Crystal record: GaYBN3 (Cmcm)

This crystal was modelled from GaAlBN3 (Cmcm; itself made from BN by substitution) by replacing Al by Y.

VASP relaxed the cell in rev-vdW-DF2, with PBE PAW potentials (B, N, Ga_d, Y_sv), a 520 eV cutoff, Gaussian smearing of 0.02 eV. That geometry also served for the hybrid HSE06@PBE (GPAW) and rSCAN (GPAW).

Computing times, on virtual CPUs of a shared server
Method | k-points | One run
rev-vdW-DF2 (VASP) | 8×8×5 | not given
rSCAN (GPAW) | 8×8×5 | 20 min on 8 CPUs
HSE06@PBE (GPAW) | 5×5×3 | 14 min on 4 CPUs
One run is the wall time to compute the 12-atom cell from scratch, at fixed geometry with those k-points, plus any analysis of its bands, orbitals and charges, which differs between methods.

A machine-learned potential finds that this structure, once disturbed, distorts and gains at least 468 meV per atom.

{"space_group": "Cmcm (No. 63)", "abc_angstrom": [2.996, 18.202, 5.037], "angles": [90, 90, 90], "sites": [["B", "4c", 0, 0.2725, 0.25], ["N", "4c", 0, 0.3526, 0.25], ["N", "4c", 0, 0.0659, 0.25], ["N", "4c", 0, 0.7362, 0.25], ["Y", "4c", 0, 0.0657, 0.75], ["Ga", "4c", 0, 0.6331, 0.25]]}

Y has 5 N at 2.11 to 2.52 Å; Ga has 3 N at 1.88 to 1.93 Å; B has 3 N at 1.46 to 1.64 Å.

Property | Method and value
Band gap (eV) | rev-vdW-DF2 gives 0.61, HSE06@PBE gives 1.77, rSCAN gives 0.89
Formation energy (eV/atom) | rev-vdW-DF2 gives −0.652
Volume per atom (Å³) | rev-vdW-DF2 gives 11.45
Harmonic-mean electron mass (m_e) | rev-vdW-DF2 gives 0.494

In rev-vdW-DF2 the gap is direct; the valence edge is mainly N p.